Relaxed structures: ZnSe

One point defect at a time was put into ZnSe: Se vacancy; Zn vacancy; H interstitial. The perfect cell has 36 atoms. Its lattice was held, and the atoms relaxed.

A neutral Zn vacancy in ZnSe (P63mc), 36-atom cell, relaxed in PBEsol (GPAW):
{"group": "R3m", "cell": {"a": 11.922, "c": 19.591}, "sites": [["Se", "3a", 0, 0, 0.0049], ["Se", "3a", 0, 0, 0.3474], ["Se", "3a", 0, 0, 0.6804], ["Se", "9b", 0.2091, 0.1046, 0.8492], ["Se", "9b", 0.2219, 0.4439, 0.1803], ["Se", "9b", 0.222, 0.444, 0.8473], ["Se", "18c", 0.0003, 0.3348, 0.347], ["Zn", "3a", 0, 0, 0.2227], ["Zn", "3a", 0, 0, 0.5558], ["Zn", "9b", 0.2129, 0.1064, 0.0553], ["Zn", "9b", 0.2214, 0.4427, 0.0551], ["Zn", "9b", 0.2221, 0.4441, 0.3929], ["Zn", "18c", 0.0069, 0.3368, 0.5546]]}

A neutral H interstitial in ZnSe (P63mc), 36-atom cell, spin-polarized, relaxed in PBEsol (GPAW):
37
Lattice="5.961 -3.4416 6.5302 0 -6.8832 -6.5302 5.961 3.4416 -6.5302" pbc="T T T"
Se 3.977 -4.573 -10.612
Se 7.96 -4.616 -10.634
Se 6.044 -1.203 -10.568
Se 1.981 -5.727 -7.357
Se 5.974 -5.727 -7.357
Se 3.977 -2.259 -7.369
Se 9.938 -5.709 -7.327
Se 7.943 -2.284 -7.295
Se 5.961 1.163 -7.347
Zn 3.977 -4.566 -6.615
Zn 7.945 -4.583 -6.474
Zn 5.95 -1.121 -6.514
Se 3.977 -4.456 -4.176
Se 5.956 -8.058 -4.103
Se 1.973 -1.128 -4.075
Se 5.981 -1.128 -4.075
Se 7.872 -4.644 -4.038
Se 9.938 -1.179 -4.049
Zn 9.938 -5.702 -3.285
Zn 7.943 -2.339 -3.26
Zn 5.963 1.166 -3.264
Zn 2.161 -5.797 -3.202
Zn 5.794 -5.797 -3.202
Zn 3.977 -2.209 -3.243
H 3.977 -6.432 -2.68
Se 5.973 -5.726 -0.765
Se 3.977 -2.303 -0.813
Se 7.954 -2.278 -0.817
Zn 3.977 -4.593 0.048
Zn 7.965 -4.563 0.016
Zn 1.996 -1.139 -0.012
Zn 5.959 -1.139 -0.012
Zn 9.938 -1.124 0.006
Zn 5.97 -8.025 0.056
Zn 5.973 -5.781 3.27
Zn 3.977 -2.313 3.287
Zn 7.952 -2.276 3.266
